Relaxed structures: Sc4AlInN6

Films of Sc4AlInN6 with (010) faces were cut to different thicknesses. Each has the bulk's composition, and bare surfaces. Indices refer to the conventional cell of the ordered crystal (Pmmn). The in-plane lattice was held at the bulk's, and all atoms relaxed.

Sc4AlInN6 (Pmmn), relaxed in PBE (VASP):
{"group": "Pmmn", "origin": 2, "cell": {"a": 4.531, "b": 9.438, "c": 6.371}, "sites": [["Al", "2a", 0.25, 0.25, 0.3784], ["In", "2a", 0.25, 0.25, 0.8764], ["N", "2b", 0.25, 0.75, 0.1194], ["N", "2b", 0.25, 0.75, 0.6289], ["N", "4e", 0.25, 0.083, 0.1411], ["N", "4e", 0.25, 0.0881, 0.6076], ["Sc", "4e", 0.25, 0.5836, 0.3784], ["Sc", "4e", 0.25, 0.5846, 0.8709]]}

The (010) surface of Sc4AlInN6 (Pmmn), 4.7 Å film, relaxed in PBE (VASP):
12
Lattice="4.5315 0 0 0 6.3709 0 0 0 16.1526" pbc="T T F"
N 0 1.425 6.589
Sc 2.266 1.551 6.611
Sc 2.266 4.815 6.611
N 0 4.94 6.589
In 0 3.183 8.076
N 2.266 3.183 8.076
Al 0 6.368 8.076
N 2.266 6.368 8.076
Sc 2.266 1.551 9.541
Sc 2.266 4.815 9.541
N 0 1.425 9.563
N 0 4.94 9.563

The (010) surface of Sc4AlInN6 (Pmmn), 9.4 Å film, relaxed in PBE (VASP):
24
Lattice="4.5315 0 0 0 6.3709 0 0 0 20.8716" pbc="T T F"
N 0 4.502 6.486
N 0 1.036 6.589
Sc 2.266 1.198 6.628
Sc 2.266 4.443 6.593
Al 0 5.903 7.79
In 0 2.808 7.875
N 2.266 2.856 7.929
N 2.266 6.027 7.937
N 0 4.885 9.61
Sc 2.266 4.768 9.709
Sc 2.266 1.534 9.759
N 0 1.608 9.827
N 2.266 3.17 11.044
Sc 0 3.244 11.113
Sc 0 0.01 11.163
N 2.266 6.264 11.261
N 0 1.922 12.942
N 0 5.122 12.935
In 2.266 1.97 12.996
Al 2.266 5.246 13.082
Sc 0 3.58 14.244
Sc 0 0.335 14.279
N 2.266 3.742 14.282
N 2.266 0.276 14.386

The (010) surface of Sc4AlInN6 (Pmmn), 14.2 Å film, relaxed in PBE (VASP):
36
Lattice="4.5315 0 0 0 6.3709 0 0 0 25.5906" pbc="T T F"
N 0 4.818 6.525
N 0 1.327 6.608
Sc 2.266 1.478 6.645
Sc 2.266 4.737 6.621
In 0 3.102 7.923
Al 0 6.217 7.878
N 2.266 3.122 7.98
N 2.266 6.314 8.011
N 0 4.935 9.588
Sc 2.266 1.629 9.71
Sc 2.266 4.85 9.68
N 0 1.637 9.759
Sc 0 0.051 11.206
Sc 0 3.276 11.212
N 2.266 3.337 11.204
N 2.266 6.328 11.238
N 0 1.691 12.795
In 2.266 1.667 12.795
N 0 4.843 12.795
Al 2.266 4.867 12.795
Sc 0 0.051 14.385
Sc 0 3.276 14.378
N 2.266 3.337 14.387
N 2.266 6.328 14.353
N 0 1.637 15.832
Sc 2.266 1.629 15.881
Sc 2.266 4.85 15.91
N 0 4.935 16.003
N 2.266 3.122 17.611
N 2.266 6.314 17.579
In 0 3.102 17.667
Al 0 6.217 17.713
Sc 2.266 1.478 18.946
N 0 1.327 18.983
Sc 2.266 4.737 18.97
N 0 4.818 19.066
